Relaxed structures from a DFT study of interstitial N in Ga2O3 (R-3c)

They can include metastable forms and reference structures, such as a clean host or a free molecule. Learned potentials proposed many of the starting structures, and made any amorphous part.

A periodic cell (Ga32NO48, charge +2, atomic moments summing to 0.8 μB), relaxed in r2SCAN:
81
Lattice="-4.9855 -8.6352 0 -9.971 0 0 -4.9855 -2.8784 -8.9624" pbc="T T T"
Ga -7.647 -4.073 -8.761
Ga -9.953 -8.613 -8.673
Ga -14.968 -8.653 -8.637
Ga -12.454 -4.325 -8.649
O -9.314 -4.401 -7.88
O -6.69 -2.616 -7.894
O -13.979 -10.08 -7.817
O -8.972 -10.047 -7.828
O -16.685 -8.807 -7.793
O -11.67 -8.758 -7.833
O -14.128 -7.107 -7.849
O -9.203 -7.063 -7.801
O -11.484 -5.766 -7.827
O -14.225 -4.509 -7.829
O -11.743 -2.765 -7.798
O -6.433 -5.997 -7.68
N -6.901 -4.88 -7.102
Ga -4.956 -2.847 -7.107
Ga -12.38 -7.24 -7.005
Ga -10 -2.865 -6.984
Ga -7.583 -7.41 -6.868
Ga -17.466 -10.171 -6.385
Ga -12.472 -10.099 -6.412
Ga -14.769 -6.041 -6.39
Ga -9.995 -5.755 -6.414
O -6.081 -4.507 -6.052
O -10.726 -10.309 -5.575
O -15.736 -10.248 -5.554
O -13.22 -8.533 -5.582
O -10.947 -7.225 -5.582
O -13.156 -5.924 -5.553
O -10.747 -4.205 -5.562
O -13.552 -2.979 -5.592
O -8.464 -2.922 -5.593
O -8.246 -8.619 -5.518
O -15.939 -7.272 -5.537
O -8.298 -5.973 -5.523
Ga -10.001 -8.656 -4.755
Ga -14.944 -8.692 -4.719
Ga -7.624 -4.365 -4.658
Ga -12.469 -4.34 -4.723
Ga -10.008 -2.89 -4.161
Ga -12.453 -7.213 -4.143
Ga -7.49 -7.236 -4.087
Ga -4.949 -2.789 -4.072
O -11.487 -8.664 -3.355
O -6.724 -5.624 -3.363
O -4.061 -4.322 -3.388
O -6.713 -3.051 -3.407
O -6.481 -8.654 -3.307
O -14.189 -7.341 -3.34
O -9.243 -7.321 -3.334
O -11.728 -5.622 -3.307
O -9.029 -4.304 -3.296
O -11.744 -3.018 -3.326
O -9.229 -1.341 -3.316
O -4.214 -1.275 -3.309
Ga -9.992 -5.763 -2.498
Ga -4.974 -5.773 -2.523
Ga -7.479 -1.455 -2.528
Ga -2.481 -1.439 -2.517
Ga -14.959 -8.632 -1.902
Ga -10.001 -8.607 -1.931
Ga -12.462 -4.301 -1.886
Ga -7.454 -4.33 -1.908
O -8.241 -8.663 -1.161
O -13.231 -8.773 -1.084
O -10.744 -7.055 -1.087
O -5.73 -7.037 -1.128
O -13.44 -5.738 -1.097
O -8.472 -5.731 -1.11
O -5.724 -4.434 -1.113
O -8.185 -2.747 -1.129
O -3.251 -2.708 -1.069
O -5.975 -1.435 -1.134
O -10.739 -4.416 -1.043
O -10.982 -1.437 -1.032
Ga -9.892 -2.861 -0.359
Ga -12.473 -7.196 -0.273
Ga -7.459 -7.1 -0.295
Ga -5.007 -2.863 -0.278

A periodic cell (Ga32NO48, charge +1, atomic moments summing to 1.7 μB), relaxed in r2SCAN:
81
Lattice="-4.9855 -8.6352 0 -9.971 0 0 -4.9855 -2.8784 -8.9624" pbc="T T T"
Ga -14.976 -8.753 -8.662
Ga -9.986 -8.663 -8.691
Ga -12.48 -4.337 -8.677
Ga -7.63 -4.397 -8.57
O -9.03 -10.131 -7.878
O -11.718 -8.818 -7.86
O -9.239 -7.097 -7.852
O -11.52 -5.802 -7.858
O -13.995 -10.15 -7.843
O -16.723 -8.806 -7.84
O -14.229 -7.189 -7.785
O -6.52 -5.791 -7.827
O -14.188 -4.539 -7.801
O -9.315 -4.484 -7.818
O -11.743 -2.775 -7.845
O -6.792 -2.817 -7.811
Ga -12.463 -7.248 -7.025
Ga -7.514 -7.238 -7.011
Ga -10.025 -2.905 -6.987
Ga -5.015 -2.936 -7.03
Ga -17.499 -10.111 -6.444
Ga -12.487 -10.12 -6.431
Ga -14.968 -5.784 -6.363
Ga -10.01 -5.782 -6.422
O -15.755 -10.238 -5.604
O -10.747 -10.237 -5.622
O -13.227 -8.545 -5.613
O -8.255 -8.542 -5.598
O -15.975 -7.227 -5.609
O -10.964 -7.229 -5.619
O -13.212 -5.91 -5.622
O -8.269 -5.914 -5.612
O -10.755 -4.212 -5.586
O -5.777 -4.219 -5.596
O -13.474 -2.906 -5.611
O -8.499 -2.9 -5.581
Ga -14.975 -8.67 -4.872
Ga -9.993 -8.664 -4.794
Ga -12.487 -4.334 -4.787
Ga -7.524 -4.345 -4.777
Ga -12.437 -7.191 -4.223
Ga -7.492 -7.215 -4.188
Ga -9.99 -2.886 -4.168
Ga -5.029 -2.892 -4.22
O -14.211 -7.198 -3.491
O -11.493 -8.643 -3.393
O -9.217 -7.356 -3.357
O -11.716 -5.631 -3.363
O -6.758 -5.627 -3.387
O -4.012 -4.287 -3.376
O -6.752 -3.024 -3.367
O -9.227 -1.276 -3.364
O -4.283 -1.324 -3.382
O -6.483 -8.649 -3.342
O -9.025 -4.328 -3.342
O -11.726 -3.006 -3.348
Ga -5.024 -5.66 -2.563
Ga -7.471 -1.453 -2.555
Ga -2.58 -1.444 -2.615
Ga -9.986 -5.793 -2.537
Ga -14.78 -8.374 -2.174
Ga -9.989 -8.662 -1.951
Ga -7.519 -4.343 -1.955
Ga -12.475 -4.334 -1.944
O -13.141 -8.725 -1.212
O -5.761 -6.996 -1.195
O -8.212 -8.835 -1.123
O -10.726 -7.111 -1.12
O -13.462 -5.77 -1.139
O -8.474 -5.793 -1.113
O -10.752 -4.535 -1.101
O -5.781 -4.451 -1.14
O -8.267 -2.776 -1.106
O -3.304 -2.779 -1.115
N -11.015 -1.76 -1.127
O -5.985 -1.465 -1.131
O -10.446 -0.725 -0.684
Ga -12.467 -7.199 -0.301
Ga -7.471 -7.235 -0.312
Ga -5.047 -2.917 -0.303
Ga -9.893 -3.126 -0.169

A periodic cell (Ga32NO48, atomic moments summing to 0.8 μB), relaxed in r2SCAN:
81
Lattice="-4.9855 -8.6352 0 -9.971 0 0 -4.9855 -2.8784 -8.9624" pbc="T T T"
Ga -14.968 -8.625 -8.719
Ga -10.008 -8.646 -8.703
Ga -12.481 -4.307 -8.671
Ga -7.494 -4.317 -8.698
O -14.01 -10.075 -7.871
O -9.035 -10.061 -7.871
O -16.691 -8.771 -7.879
O -11.741 -8.762 -7.877
O -14.218 -7.059 -7.874
O -9.167 -7.101 -7.923
O -11.475 -5.771 -7.868
O -6.5 -5.753 -7.885
O -9.225 -4.475 -7.865
O -11.766 -2.683 -7.941
O -6.765 -2.746 -7.86
O -14.214 -4.43 -7.843
Ga -7.423 -7.227 -7.054
Ga -10.02 -2.871 -7.105
Ga -12.495 -7.195 -7.037
Ga -5.03 -2.858 -7.036
Ga -9.857 -5.943 -6.552
Ga -17.481 -10.078 -6.454
Ga -14.992 -5.743 -6.452
Ga -12.522 -10.078 -6.446
N -11.167 -4.012 -5.911
O -10.975 -7.245 -5.674
O -8.137 -5.946 -5.666
O -15.744 -10.196 -5.593
O -10.803 -10.187 -5.621
O -13.253 -8.509 -5.624
O -8.26 -8.513 -5.633
O -15.93 -7.212 -5.636
O -13.282 -5.908 -5.607
O -5.793 -4.182 -5.622
O -8.53 -2.887 -5.612
O -13.57 -2.803 -5.615
O -10.268 -4.729 -5.163
Ga -14.977 -8.621 -4.797
Ga -9.998 -8.637 -4.806
Ga -12.674 -4.285 -4.759
Ga -7.528 -4.328 -4.795
Ga -12.496 -7.187 -4.213
Ga -7.493 -7.194 -4.22
Ga -5.072 -2.827 -4.213
Ga -9.947 -2.814 -4.125
O -11.509 -8.612 -3.384
O -6.527 -8.626 -3.38
O -14.234 -7.308 -3.382
O -9.245 -7.288 -3.412
O -6.75 -5.62 -3.382
O -4.081 -4.266 -3.368
O -11.714 -3 -3.387
O -6.761 -2.976 -3.37
O -9.221 -1.262 -3.36
O -4.264 -1.282 -3.38
O -11.808 -5.62 -3.341
O -8.962 -4.258 -3.28
Ga -10.018 -5.723 -2.596
Ga -5.021 -5.747 -2.565
Ga -2.521 -1.431 -2.569
Ga -7.491 -1.409 -2.53
Ga -14.984 -8.613 -1.964
Ga -9.989 -8.601 -1.985
Ga -12.486 -4.315 -1.951
Ga -7.503 -4.305 -1.943
O -13.253 -8.752 -1.152
O -10.752 -7.042 -1.17
O -13.484 -5.75 -1.153
O -3.267 -2.736 -1.162
O -8.261 -8.757 -1.145
O -5.779 -7.057 -1.148
O -8.482 -5.757 -1.137
O -10.749 -4.43 -1.145
O -5.768 -4.438 -1.142
O -8.24 -2.724 -1.107
O -10.97 -1.427 -1.144
O -5.979 -1.411 -1.14
Ga -5.006 -2.862 -0.361
Ga -12.494 -7.181 -0.344
Ga -7.508 -7.189 -0.319
Ga -9.984 -2.864 -0.315

A periodic cell (Ga32NO48, charge -1), relaxed in r2SCAN:
81
Lattice="-4.9855 -8.6352 0 -9.971 0 0 -4.9855 -2.8784 -8.9624" pbc="T T T"
Ga -14.973 -8.62 -8.67
Ga -9.966 -8.628 -8.673
Ga -12.439 -4.332 -8.671
Ga -7.399 -4.303 -8.743
N -9.223 -4.192 -8.18
O -9.005 -10.077 -7.857
O -11.697 -8.757 -7.852
O -14.174 -7.07 -7.859
O -6.437 -5.797 -7.892
O -6.699 -2.731 -7.869
O -13.956 -10.006 -7.849
O -16.705 -8.746 -7.844
O -9.218 -7.107 -7.819
O -11.464 -5.753 -7.793
O -14.182 -4.452 -7.849
O -11.759 -2.727 -7.847
Ga -9.988 -2.836 -7.07
Ga -12.46 -7.204 -7.027
Ga -7.495 -7.165 -6.966
O -8.625 -4.843 -7.008
Ga -4.982 -2.888 -7.031
Ga -17.469 -10.081 -6.44
Ga -12.46 -10.069 -6.44
Ga -14.952 -5.78 -6.446
Ga -9.995 -5.846 -6.277
O -15.722 -10.214 -5.633
O -10.733 -10.229 -5.612
O -8.237 -8.58 -5.571
O -13.222 -8.507 -5.607
O -10.972 -7.263 -5.569
O -15.908 -7.218 -5.612
O -13.216 -5.901 -5.606
O -10.746 -4.192 -5.604
O -5.779 -4.224 -5.627
O -13.466 -2.903 -5.617
O -8.469 -2.802 -5.558
O -8.229 -6.109 -5.336
Ga -7.55 -4.368 -4.872
Ga -14.951 -8.658 -4.803
Ga -9.96 -8.688 -4.751
Ga -12.47 -4.325 -4.795
Ga -12.469 -7.221 -4.18
Ga -9.965 -2.882 -4.211
Ga -5.017 -2.924 -4.205
Ga -7.459 -7.248 -4.074
O -11.497 -8.658 -3.365
O -6.465 -8.685 -3.383
O -14.196 -7.339 -3.362
O -11.693 -5.65 -3.369
O -8.996 -4.33 -3.382
O -4 -4.344 -3.39
O -11.697 -3.022 -3.392
O -6.737 -3.037 -3.385
O -4.248 -1.362 -3.37
O -9.214 -1.317 -3.36
O -9.245 -7.379 -3.32
O -6.688 -5.649 -3.313
Ga -2.504 -1.474 -2.572
Ga -9.95 -5.776 -2.535
Ga -4.964 -5.766 -2.526
Ga -7.476 -1.466 -2.55
Ga -14.944 -8.646 -1.956
Ga -12.444 -4.344 -1.969
Ga -7.445 -4.328 -1.98
Ga -9.97 -8.65 -1.935
O -8.163 -8.701 -1.275
O -3.208 -2.789 -1.185
O -6.001 -1.45 -1.168
O -13.225 -8.775 -1.124
O -10.73 -7.081 -1.1
O -5.729 -7.075 -1.127
O -13.43 -5.771 -1.136
O -8.447 -5.747 -1.139
O -10.708 -4.469 -1.148
O -5.711 -4.425 -1.111
O -8.22 -2.773 -1.125
O -10.92 -1.462 -1.139
Ga -12.474 -7.206 -0.29
Ga -7.481 -7.187 -0.311
Ga -9.946 -2.906 -0.308
Ga -4.941 -2.846 -0.272

A periodic cell (Ga76NO114, charge -3), relaxed in r2SCAN:
191
Lattice="7.4783 10.0743 4.4812 12.4638 -1.4392 -4.4812 -4.9855 11.5135 -4.4812" pbc="T T T"
O 8.46 11.478 -7.866
O 8.232 8.502 -7.836
O 5.739 10.183 -7.836
Ga 7.483 10.075 -7.009
Ga 7.481 7.186 -6.417
Ga 4.981 11.512 -6.43
Ga 9.963 11.567 -6.421
O 1.748 8.808 -5.677
O 9.253 15.699 -5.667
O 9.228 4.438 -5.615
O 6.505 5.75 -5.589
O 11.48 5.8 -5.62
O 4.234 7.066 -5.61
O 9.209 7.06 -5.594
O 6.72 8.758 -5.602
O 11.71 8.769 -5.607
O 4.009 10.08 -5.601
O 8.997 10.065 -5.611
O 1.739 11.404 -5.612
O 6.723 11.381 -5.613
O 11.727 11.378 -5.611
O 4.212 13.067 -5.607
O 6.418 14.419 -5.515
O 11.559 14.36 -5.515
O 9.249 12.971 -5.438
Ga -0.027 8.657 -4.918
Ga 7.497 4.312 -4.773
Ga 4.979 8.636 -4.779
Ga 9.973 8.628 -4.788
Ga 2.497 12.96 -4.771
Ga 7.486 12.975 -4.799
Ga 9.971 17.242 -4.786
Ga 12.491 12.933 -4.75
Ga 9.994 14.36 -4.292
Ga 12.422 1.428 -4.171
Ga 4.988 5.741 -4.187
Ga 10.015 5.734 -4.183
Ga -2.5 10.107 -4.183
Ga 2.471 10.087 -4.2
Ga 7.478 10.074 -4.191
Ga 12.477 10.063 -4.198
Ga 5.004 14.38 -4.16
Ga 12.47 18.691 -4.176
O 0.743 7.617 -3.579
O 8.435 -0.024 -3.376
O 10.66 1.271 -3.368
O 8.242 3 -3.368
O 5.984 4.309 -3.363
O 10.947 4.294 -3.367
O 3.293 5.606 -3.358
O 8.25 5.623 -3.373
O 5.745 7.319 -3.369
O 10.713 7.333 -3.36
O 3.462 8.638 -3.386
O 8.456 8.627 -3.369
O 13.452 8.629 -3.364
O -1.557 8.676 -3.369
O 5.736 9.927 -3.368
O 10.737 9.94 -3.374
O 0.75 10.063 -3.375
O 3.254 11.637 -3.355
O 13.248 11.621 -3.363
O -1.74 11.677 -3.364
O 5.967 12.908 -3.375
O -1.745 14.307 -3.361
O 8.256 14.27 -3.367
O 10.727 15.941 -3.363
O 5.729 15.971 -3.357
O 15.732 15.955 -3.353
O 8.464 17.247 -3.355
O 10.738 18.569 -3.359
O 13.174 5.702 -3.268
O 8.214 11.603 -3.33
O 11.004 12.938 -3.341
O 0.997 12.986 -3.349
O 3.278 14.245 -3.344
O 13.273 14.254 -3.317
O 13.46 17.251 -3.344
O 13.001 2.649 -2.913
Ga 14.852 3.047 -2.948
Ga 2.438 7.201 -2.62
Ga 9.978 11.514 -2.565
Ga 9.966 20.134 -2.554
Ga 4.956 2.905 -2.525
Ga 9.978 2.879 -2.52
Ga -2.475 7.203 -2.542
Ga 7.484 7.185 -2.542
Ga 12.447 7.215 -2.509
Ga 4.997 11.494 -2.534
Ga 14.973 11.498 -2.531
Ga -0.007 11.566 -2.536
Ga 2.53 15.813 -2.521
Ga 7.471 15.81 -2.476
Ga 12.457 15.808 -2.532
O 1.106 5.832 -2.247
Ga 4.995 0.039 -1.956
Ga 12.452 4.296 -2.003
Ga 9.969 8.626 -1.957
Ga 0 8.687 -2.045
Ga 7.501 12.948 -1.956
Ga 9.971 17.249 -1.958
Ga 4.987 17.265 -1.951
Ga 7.469 4.314 -1.948
Ga 4.973 8.595 -1.943
Ga 14.965 8.625 -1.947
Ga 2.513 12.935 -1.931
Ga 12.465 12.94 -1.937
Ga 17.457 12.934 -1.949
Ga 0.041 17.227 -1.812
Ga 2.454 4.466 -1.703
O 1.488 2.844 -1.16
O 1.709 8.442 -1.152
O 9.276 12.76 -1.196
O 6.671 14.495 -1.234
O 6.7 17.15 -1.168
O 4.229 1.579 -1.104
O 6.513 2.867 -1.126
O -0.772 4.145 -1.112
O 4.304 4.197 -1.103
O 9.183 4.19 -1.12
O 6.734 5.893 -1.125
O 11.703 5.872 -1.09
O 16.739 5.905 -1.059
O 3.984 7.164 -1.131
O 9.003 7.181 -1.122
O 13.995 7.212 -1.077
O 6.732 8.508 -1.146
O 11.709 8.5 -1.131
O 16.7 8.496 -1.129
O 4.219 10.172 -1.121
O 9.227 10.17 -1.12
O 14.204 10.193 -1.119
O 1.531 11.498 -1.106
O 6.495 11.499 -1.115
O 11.515 11.481 -1.124
O 16.461 11.499 -1.122
O 4.239 12.807 -1.107
O 14.209 12.813 -1.113
O 1.771 14.503 -1.094
O 11.711 14.51 -1.116
O 4.017 15.822 -1.103
O 9.001 15.846 -1.065
O 1.783 17.137 -1.089
O 4.238 18.845 -1.124
O 6.494 20.19 -1.138
Ga 0.119 5.775 -0.554
Ga 2.482 1.454 -0.296
Ga 9.983 5.725 -0.289
Ga 2.477 10.011 -0.306
Ga 7.487 10.065 -0.302
Ga 12.471 10.06 -0.291
Ga 17.439 10.055 -0.296
Ga 5.048 14.389 -0.298
Ga 2.519 18.717 -0.278
Ga 5.024 5.794 -0.217
Ga 9.966 14.34 -0.244
N 1.921 5.372 -0.111
Ga 5.002 2.909 0.305
Ga 7.529 7.196 0.284
Ga 12.469 7.168 0.298
Ga 4.978 11.498 0.293
Ga 9.977 11.514 0.278
Ga 14.955 11.511 0.302
Ga 2.523 15.816 0.312
Ga 2.486 7.127 0.38
Ga 7.63 15.844 0.517
O 8.319 14.076 0.75
O 5.823 4.424 1.134
O 8.478 5.751 1.131
O 5.851 7.113 1.122
O 10.732 7.088 1.112
O 3.248 8.737 1.125
O 8.257 8.756 1.117
O 13.207 8.766 1.111
O 5.961 10.057 1.119
O 10.958 10.08 1.118
O 8.239 11.316 1.114
O 3.251 11.361 1.126
O 13.221 11.395 1.129
O 5.72 13.058 1.131
O 10.732 13.058 1.117
O 3.498 14.383 1.133
O 5.788 15.707 1.117
O 3.758 5.869 1.317
Ga 5.002 8.602 1.945
Ga 9.98 8.645 1.938
Ga 7.493 12.91 1.922
Ga 7.481 10.06 2.528
O 6.521 8.634 3.379
O 9.221 9.939 3.361
O 6.709 11.616 3.358

A periodic cell (Ga76NO114, charge -1), relaxed in r2SCAN:
191
Lattice="7.4783 10.0743 4.4812 12.4638 -1.4392 -4.4812 -4.9855 11.5135 -4.4812" pbc="T T T"
O 8.237 8.514 -7.839
O 5.739 10.204 -7.839
O 8.474 11.52 -7.845
Ga 7.482 10.085 -7.02
Ga 10.277 14.367 -6.865
Ga 7.468 7.203 -6.423
Ga 4.974 11.516 -6.44
Ga 9.996 11.501 -6.419
O 9.173 4.459 -5.632
O 6.485 5.764 -5.594
O 11.446 5.779 -5.625
O 4.228 7.072 -5.602
O 9.199 7.08 -5.6
O 1.734 8.767 -5.611
O 6.721 8.774 -5.603
O 11.708 8.76 -5.601
O 4.003 10.076 -5.61
O 8.994 10.078 -5.601
O 1.732 11.381 -5.609
O 6.728 11.395 -5.617
O 11.728 11.365 -5.562
O 4.217 13.077 -5.608
O 9.262 13.089 -5.588
O 6.472 14.394 -5.59
O 9.266 15.683 -5.599
O 11.606 14.434 -5.523
Ga 12.355 4.309 -4.859
Ga 7.458 4.317 -4.772
Ga -0.005 8.639 -4.785
Ga 4.982 8.64 -4.779
Ga 9.973 8.64 -4.774
Ga 2.5 12.941 -4.78
Ga 7.49 12.967 -4.804
Ga 9.984 17.266 -4.784
Ga 12.503 12.929 -4.742
Ga 12.38 1.385 -4.218
Ga 4.969 5.761 -4.175
Ga 9.917 5.783 -4.189
Ga -2.491 10.084 -4.195
Ga 2.489 10.073 -4.194
Ga 7.479 10.083 -4.191
Ga 12.466 10.064 -4.183
Ga 4.994 14.384 -4.195
Ga 12.469 18.715 -4.181
Ga 9.968 14.399 -4.137
N 12.89 3.056 -3.499
O 8.422 -0.016 -3.373
O 10.633 1.287 -3.377
O 8.2 3.01 -3.359
O 3.246 5.63 -3.354
O 8.187 5.642 -3.365
O 13.23 5.662 -3.368
O 0.74 7.35 -3.396
O 5.732 7.334 -3.362
O 10.715 7.338 -3.366
O -1.52 8.644 -3.371
O 3.471 8.638 -3.369
O 8.454 8.642 -3.364
O 13.438 8.632 -3.354
O 5.744 9.942 -3.372
O 10.727 9.948 -3.356
O 0.753 9.954 -3.372
O -1.731 11.615 -3.35
O 3.262 11.628 -3.371
O 8.244 11.651 -3.374
O 1.02 12.928 -3.361
O 5.974 12.945 -3.371
O 3.264 14.249 -3.362
O 8.23 14.263 -3.364
O 5.746 15.957 -3.366
O 10.737 15.965 -3.35
O 15.712 15.974 -3.362
O 8.467 17.264 -3.364
O 13.45 17.274 -3.352
O 10.728 18.577 -3.358
O 5.94 4.319 -3.349
O 10.81 4.376 -3.344
O 13.216 11.636 -3.344
O 10.96 12.957 -3.349
O -1.57 14.142 -3.264
O 13.242 14.26 -3.335
Ga 2.48 7.204 -2.552
Ga 4.994 11.508 -2.55
Ga 4.953 2.888 -2.525
Ga 9.949 2.894 -2.542
Ga -2.498 7.203 -2.549
Ga 7.465 7.211 -2.535
Ga 12.457 7.18 -2.54
Ga 0.007 11.513 -2.532
Ga 9.97 11.515 -2.529
Ga 14.944 11.498 -2.529
Ga 2.527 15.82 -2.538
Ga 7.478 15.834 -2.538
Ga 12.469 15.831 -2.525
Ga 9.955 20.139 -2.543
Ga 4.983 0.008 -1.951
Ga 12.5 4.285 -2.006
Ga 0.006 8.642 -1.958
Ga 9.973 8.638 -1.951
Ga 14.947 8.626 -1.954
Ga 2.495 12.94 -1.952
Ga 7.479 12.95 -1.958
Ga 17.385 12.96 -1.994
Ga 4.99 17.273 -1.959
Ga 7.459 4.325 -1.945
Ga 4.98 8.628 -1.944
Ga 12.453 12.959 -1.924
Ga 0.103 17.347 -1.927
Ga 9.97 17.269 -1.946
Ga 2.439 4.331 -1.82
O -0.839 4.181 -1.277
O 1.467 2.8 -1.203
O 1.671 5.983 -1.225
O 4.229 1.57 -1.12
O 6.494 2.872 -1.119
O 4.213 4.197 -1.083
O 9.183 4.183 -1.103
O 6.723 5.897 -1.115
O 11.727 5.86 -1.13
O 16.727 5.917 -1.086
O 4.006 7.194 -1.116
O 9.001 7.19 -1.127
O 13.982 7.193 -1.11
O 1.734 8.525 -1.135
O 6.729 8.514 -1.131
O 11.705 8.495 -1.124
O 16.682 8.507 -1.127
O 4.231 10.2 -1.126
O 9.217 10.205 -1.127
O 14.183 10.194 -1.123
O 1.52 11.505 -1.117
O 6.5 11.507 -1.145
O 11.478 11.512 -1.116
O 16.43 11.514 -1.136
O 4.228 12.815 -1.143
O 9.214 12.829 -1.122
O 14.184 12.822 -1.111
O 1.754 14.515 -1.113
O 6.725 14.522 -1.139
O 11.697 14.525 -1.112
O 4.012 15.828 -1.131
O 8.99 15.832 -1.124
O 6.723 17.146 -1.139
O 1.789 17.154 -1.105
O 4.24 18.845 -1.126
O 6.502 20.153 -1.13
Ga 2.498 1.464 -0.271
Ga 9.989 5.738 -0.313
Ga 5.007 5.778 -0.264
Ga 2.493 10.057 -0.291
Ga 7.479 10.082 -0.302
Ga 12.452 10.065 -0.294
Ga 17.402 10.073 -0.307
Ga 4.991 14.383 -0.323
Ga 2.512 18.735 -0.284
Ga 9.963 14.399 -0.25
Ga 5.041 2.869 0.297
Ga 2.489 7.143 0.306
Ga 7.526 7.207 0.289
Ga 12.468 7.181 0.284
Ga 4.974 11.502 0.273
Ga 9.965 11.525 0.302
Ga 14.931 11.512 0.3
Ga 2.502 15.84 0.298
Ga 7.468 15.839 0.288
O 1.812 4.462 0.642
O 5.794 4.445 1.125
O 8.481 5.756 1.118
O 5.836 7.118 1.143
O 10.732 7.068 1.109
O 3.249 8.758 1.117
O 8.257 8.781 1.112
O 13.206 8.76 1.116
O 5.967 10.08 1.112
O 10.947 10.08 1.114
O 3.241 11.379 1.114
O 8.211 11.385 1.096
O 13.2 11.389 1.123
O 5.715 13.068 1.062
O 10.709 13.088 1.133
O 3.456 14.38 1.105
O 8.45 14.405 1.107
O 5.714 15.722 1.07
O 3.67 5.88 1.198
Ga 9.98 8.64 1.945
Ga 4.992 8.651 1.939
Ga 7.446 12.969 1.906
Ga 7.489 10.086 2.531
O 6.514 8.655 3.371
O 9.224 9.955 3.364
O 6.679 11.63 3.358
